Relaxed structures: Zr3Zn4Se

In Zr3Zn4Se, one Se atom in 4 was replaced by N, P or S. All runs used one cell of 32 atoms, in which the atoms and the lattice relaxed.

Zr3Zn4Se (I4/mcm), relaxed in r2SCAN:
{"group": "I4/mcm", "cell": {"a": 7.382, "c": 10.308}, "sites": [["Se", "4c", 0, 0, 0], ["Zn", "16l", 0.1445, 0.3555, 0.3096], ["Zr", "4a", 0, 0, 0.25], ["Zr", "8h", 0.1579, 0.3421, 0]]}

Zr3Zn4Se (I4/mcm), relaxed in PBEsol:
{"group": "I4/mcm", "cell": {"a": 7.306, "c": 10.236}, "sites": [["Se", "4c", 0, 0, 0], ["Zn", "16l", 0.1445, 0.3555, 0.3112], ["Zr", "4a", 0, 0, 0.25], ["Zr", "8h", 0.1582, 0.3418, 0]]}

Zr3Zn4Se (I4/mcm), relaxed in r2SCAN+SOC:
{"group": "I4/mcm", "cell": {"a": 7.383, "c": 10.304}, "sites": [["Se", "4c", 0, 0, 0], ["Zn", "16l", 0.1445, 0.3555, 0.3096], ["Zr", "4a", 0, 0, 0.25], ["Zr", "8h", 0.1578, 0.3422, 0]]}

Zr3Zn4Se (I4/mcm), relaxed in HSE06:
{"group": "I4/mcm", "cell": {"a": 7.4, "c": 10.318}, "sites": [["Se", "4c", 0, 0, 0], ["Zn", "16l", 0.1449, 0.3551, 0.3109], ["Zr", "4a", 0, 0, 0.25], ["Zr", "8h", 0.1574, 0.3426, 0]]}

Zr3Zn4Se (I4/mcm), relaxed in HISS:
{"group": "I4/mcm", "cell": {"a": 7.392, "c": 10.283}, "sites": [["Se", "4c", 0, 0, 0], ["Zn", "16l", 0.1448, 0.3552, 0.31], ["Zr", "4a", 0, 0, 0.25], ["Zr", "8h", 0.1575, 0.3425, 0]]}

N substituting for Se in Zr3Zn4Se (I4/mcm), 1 in 4, relaxed in r2SCAN:
{"group": "P4/m", "cell": {"a": 7.336, "c": 10.175}, "sites": [["N", "1b", 0, 0, 0.5], ["Se", "1a", 0, 0, 0], ["Se", "1c", 0.5, 0.5, 0], ["Se", "1d", 0.5, 0.5, 0.5], ["Zn", "8l", 0.1392, 0.3661, 0.3129], ["Zn", "8l", 0.1487, 0.6529, 0.1924], ["Zr", "2g", 0, 0, 0.2843], ["Zr", "2h", 0.5, 0.5, 0.251], ["Zr", "4j", 0.1555, 0.3425, 0], ["Zr", "4k", 0.1444, 0.6926, 0.5]]}

N substituting for Se in Zr3Zn4Se (I4/mcm), 1 in 4, relaxed in PBEsol:
{"group": "P4/m", "cell": {"a": 7.263, "c": 10.1}, "sites": [["N", "1b", 0, 0, 0.5], ["Se", "1a", 0, 0, 0], ["Se", "1c", 0.5, 0.5, 0], ["Se", "1d", 0.5, 0.5, 0.5], ["Zn", "8l", 0.1394, 0.3672, 0.3142], ["Zn", "8l", 0.1488, 0.6537, 0.1907], ["Zr", "2g", 0, 0, 0.2825], ["Zr", "2h", 0.5, 0.5, 0.2509], ["Zr", "4j", 0.1555, 0.3433, 0], ["Zr", "4k", 0.1444, 0.6939, 0.5]]}

N substituting for Se in Zr3Zn4Se (I4/mcm), 1 in 4, relaxed in HSE06:
{"group": "P4/m", "cell": {"a": 7.355, "c": 10.202}, "sites": [["N", "1b", 0, 0, 0.5], ["Se", "1a", 0, 0, 0], ["Se", "1c", 0.5, 0.5, 0], ["Se", "1d", 0.5, 0.5, 0.5], ["Zn", "8l", 0.1409, 0.3661, 0.3145], ["Zn", "8l", 0.1478, 0.6532, 0.1912], ["Zr", "2g", 0, 0, 0.2868], ["Zr", "2h", 0.5, 0.5, 0.2511], ["Zr", "4j", 0.1558, 0.3431, 0], ["Zr", "4k", 0.1425, 0.6935, 0.5]]}

N substituting for Se in Zr3Zn4Se (I4/mcm), 1 in 4, relaxed in HISS:
{"group": "P4/m", "cell": {"a": 7.34, "c": 10.182}, "sites": [["N", "1b", 0, 0, 0.5], ["Se", "1a", 0, 0, 0], ["Se", "1c", 0.5, 0.5, 0], ["Se", "1d", 0.5, 0.5, 0.5], ["Zn", "8l", 0.1409, 0.3656, 0.3135], ["Zn", "8l", 0.1474, 0.6528, 0.1919], ["Zr", "2g", 0, 0, 0.2875], ["Zr", "2h", 0.5, 0.5, 0.2511], ["Zr", "4j", 0.1562, 0.3428, 0], ["Zr", "4k", 0.1434, 0.6918, 0.5]]}

P substituting for Se in Zr3Zn4Se (I4/mcm), 1 in 4, relaxed in r2SCAN:
{"group": "P4/m", "cell": {"a": 7.366, "c": 10.272}, "sites": [["P", "1b", 0, 0, 0.5], ["Se", "1a", 0, 0, 0], ["Se", "1c", 0.5, 0.5, 0], ["Se", "1d", 0.5, 0.5, 0.5], ["Zn", "8l", 0.1423, 0.3566, 0.3109], ["Zn", "8l", 0.1455, 0.645, 0.1903], ["Zr", "2g", 0, 0, 0.2542], ["Zr", "2h", 0.5, 0.5, 0.2504], ["Zr", "4j", 0.1575, 0.3424, 0], ["Zr", "4k", 0.1542, 0.6681, 0.5]]}

P substituting for Se in Zr3Zn4Se (I4/mcm), 1 in 4, relaxed in PBEsol:
{"group": "P4/m", "cell": {"a": 7.292, "c": 10.201}, "sites": [["P", "1b", 0, 0, 0.5], ["Se", "1a", 0, 0, 0], ["Se", "1c", 0.5, 0.5, 0], ["Se", "1d", 0.5, 0.5, 0.5], ["Zn", "8l", 0.1424, 0.3568, 0.3124], ["Zn", "8l", 0.1455, 0.6454, 0.1888], ["Zr", "2g", 0, 0, 0.2539], ["Zr", "2h", 0.5, 0.5, 0.2503], ["Zr", "4j", 0.1579, 0.3424, 0], ["Zr", "4k", 0.155, 0.6678, 0.5]]}

P substituting for Se in Zr3Zn4Se (I4/mcm), 1 in 4, relaxed in HSE06:
{"group": "P4/m", "cell": {"a": 7.387, "c": 10.277}, "sites": [["P", "1b", 0, 0, 0.5], ["Se", "1a", 0, 0, 0], ["Se", "1c", 0.5, 0.5, 0], ["Se", "1d", 0.5, 0.5, 0.5], ["Zn", "8l", 0.143, 0.3559, 0.3124], ["Zn", "8l", 0.1456, 0.6451, 0.1889], ["Zr", "2g", 0, 0, 0.2542], ["Zr", "2h", 0.5, 0.5, 0.2505], ["Zr", "4j", 0.1573, 0.3429, 0], ["Zr", "4k", 0.153, 0.6679, 0.5]]}

P substituting for Se in Zr3Zn4Se (I4/mcm), 1 in 4, relaxed in HISS:
{"group": "P4/m", "cell": {"a": 7.376, "c": 10.245}, "sites": [["P", "1b", 0, 0, 0.5], ["Se", "1a", 0, 0, 0], ["Se", "1c", 0.5, 0.5, 0], ["Se", "1d", 0.5, 0.5, 0.5], ["Zn", "8l", 0.1429, 0.3559, 0.3115], ["Zn", "8l", 0.1454, 0.6448, 0.1896], ["Zr", "2g", 0, 0, 0.2543], ["Zr", "2h", 0.5, 0.5, 0.2505], ["Zr", "4j", 0.1575, 0.3428, 0], ["Zr", "4k", 0.1529, 0.6681, 0.5]]}

S substituting for Se in Zr3Zn4Se (I4/mcm), 1 in 4, relaxed in r2SCAN:
{"group": "P4/m", "cell": {"a": 7.369, "c": 10.251}, "sites": [["S", "1b", 0, 0, 0.5], ["Se", "1a", 0, 0, 0], ["Se", "1c", 0.5, 0.5, 0], ["Se", "1d", 0.5, 0.5, 0.5], ["Zn", "8l", 0.1431, 0.3574, 0.3103], ["Zn", "8l", 0.1456, 0.6459, 0.1908], ["Zr", "2g", 0, 0, 0.257], ["Zr", "2h", 0.5, 0.5, 0.2508], ["Zr", "4j", 0.1575, 0.3425, 0], ["Zr", "4k", 0.1533, 0.6678, 0.5]]}

S substituting for Se in Zr3Zn4Se (I4/mcm), 1 in 4, relaxed in PBEsol:
{"group": "P4/m", "cell": {"a": 7.294, "c": 10.178}, "sites": [["S", "1b", 0, 0, 0.5], ["Se", "1a", 0, 0, 0], ["Se", "1c", 0.5, 0.5, 0], ["Se", "1d", 0.5, 0.5, 0.5], ["Zn", "8l", 0.143, 0.3581, 0.3118], ["Zn", "8l", 0.1458, 0.6465, 0.1892], ["Zr", "2g", 0, 0, 0.2569], ["Zr", "2h", 0.5, 0.5, 0.2506], ["Zr", "4j", 0.1577, 0.3425, 0], ["Zr", "4k", 0.1536, 0.6685, 0.5]]}

S substituting for Se in Zr3Zn4Se (I4/mcm), 1 in 4, relaxed in r2SCAN+SOC:
{"group": "P4/m", "cell": {"a": 7.37, "c": 10.248}, "sites": [["S", "1b", 0, 0, 0.5], ["Se", "1a", 0, 0, 0], ["Se", "1c", 0.5, 0.5, 0], ["Se", "1d", 0.5, 0.5, 0.5], ["Zn", "8l", 0.1431, 0.3574, 0.3102], ["Zn", "8l", 0.1456, 0.6459, 0.1909], ["Zr", "2g", 0, 0, 0.2569], ["Zr", "2h", 0.5, 0.5, 0.2507], ["Zr", "4j", 0.1575, 0.3424, 0], ["Zr", "4k", 0.1533, 0.6678, 0.5]]}

S substituting for Se in Zr3Zn4Se (I4/mcm), 1 in 4, relaxed in HSE06:
{"group": "P4/m", "cell": {"a": 7.39, "c": 10.258}, "sites": [["S", "1b", 0, 0, 0.5], ["Se", "1a", 0, 0, 0], ["Se", "1c", 0.5, 0.5, 0], ["Se", "1d", 0.5, 0.5, 0.5], ["Zn", "8l", 0.144, 0.3565, 0.3115], ["Zn", "8l", 0.1456, 0.6458, 0.1895], ["Zr", "2g", 0, 0, 0.2575], ["Zr", "2h", 0.5, 0.5, 0.2511], ["Zr", "4j", 0.1576, 0.3432, 0], ["Zr", "4k", 0.1516, 0.6684, 0.5]]}

S substituting for Se in Zr3Zn4Se (I4/mcm), 1 in 4, relaxed in HISS:
{"group": "P4/m", "cell": {"a": 7.38, "c": 10.228}, "sites": [["S", "1b", 0, 0, 0.5], ["Se", "1a", 0, 0, 0], ["Se", "1c", 0.5, 0.5, 0], ["Se", "1d", 0.5, 0.5, 0.5], ["Zn", "8l", 0.1441, 0.3563, 0.3105], ["Zn", "8l", 0.1453, 0.6455, 0.1904], ["Zr", "2g", 0, 0, 0.2576], ["Zr", "2h", 0.5, 0.5, 0.2511], ["Zr", "4j", 0.1577, 0.3429, 0], ["Zr", "4k", 0.152, 0.6678, 0.5]]}
